Relaxed structures: Hf2GeSiTe2

In Hf2GeSiTe2, one Hf atom in 8 was replaced by V, Sn or Ta. All runs used one cell of 24 atoms, in which the atoms and the lattice relaxed.

V substituting for Hf in Hf2GeSiTe2 (P-4m2), 1 in 8, relaxed in PBEsol:
24
Lattice="0 7.311 0 -7.3109 0 0 3.6555 3.6555 9.4479" pbc="T T T"
Hf -5.481 3.66 2.074
Hf -1.83 3.66 2.074
Hf -5.481 7.307 2.074
Hf -1.83 7.307 2.074
Te -3.655 1.828 3.375
Te 0 1.828 3.356
Te -3.655 5.483 3.447
Te 0 5.483 3.376
Te -1.755 3.583 6.109
Te 1.755 3.583 6.109
Te -1.755 7.384 6.109
Te 1.755 7.384 6.109
Hf -3.655 5.483 7.322
Hf 0 5.483 7.345
Hf -3.655 9.139 7.341
V 0 9.139 7.52
Ge -3.655 3.65 9.421
Si -1.829 5.483 9.421
Si 1.829 5.483 9.421
Ge -3.655 7.316 9.421
Ge 0 7.329 9.419
Si -1.799 9.139 9.414
Si 1.799 9.139 9.414
Ge 0 10.948 9.419

Sn substituting for Hf in Hf2GeSiTe2 (P-4m2), 1 in 8, relaxed in PBEsol:
24
Lattice="0 7.3864 0 -7.3934 0 0 3.6967 3.6932 9.7888" pbc="T T T"
Ge 0 0.007 0.014
Ge -3.697 0.064 0.045
Si -5.547 1.847 0.015
Si -1.846 1.847 0.015
Ge -3.697 3.629 0.045
Ge 0 3.686 0.014
Si -5.615 5.54 0.051
Si -1.779 5.54 0.051
Hf -5.545 3.694 2.12
Hf -1.848 3.694 2.12
Hf -5.545 7.386 2.12
Hf -1.848 7.386 2.12
Te -3.697 1.847 3.435
Te -3.697 5.54 3.391
Te 0 5.54 3.437
Te 0 1.847 3.454
Te -1.93 3.773 6.301
Te 1.93 3.773 6.301
Te -1.93 7.307 6.301
Te 1.93 7.307 6.301
Hf 0 5.54 7.648
Hf -3.697 5.54 7.682
Hf -3.697 9.233 7.652
Sn 0 9.233 7.677

Ta substituting for Hf in Hf2GeSiTe2 (P-4m2), 1 in 8, relaxed in PBEsol:
24
Lattice="0 7.3229 0 -7.3202 0 0 3.6601 3.6614 9.5449" pbc="T T T"
Hf -5.491 3.663 2.084
Hf -1.83 3.663 2.084
Hf -5.491 7.322 2.084
Hf -1.83 7.322 2.084
Te -3.66 1.831 3.394
Te 0 1.831 3.379
Te -3.66 5.492 3.435
Te 0 5.492 3.394
Te -1.787 3.619 6.161
Te 1.787 3.619 6.161
Te -1.787 7.365 6.161
Te 1.787 7.365 6.161
Hf -3.66 5.492 7.441
Hf 0 5.492 7.449
Hf -3.66 9.154 7.444
Ta 0 9.154 7.545
Ge -3.66 3.658 9.529
Ge 0 3.662 9.539
Si -1.835 5.492 9.53
Si 1.835 5.492 9.53
Ge -3.66 7.327 9.529
Ge 0 7.323 9.539
Si -1.816 9.154 9.532
Si 1.816 9.154 9.532
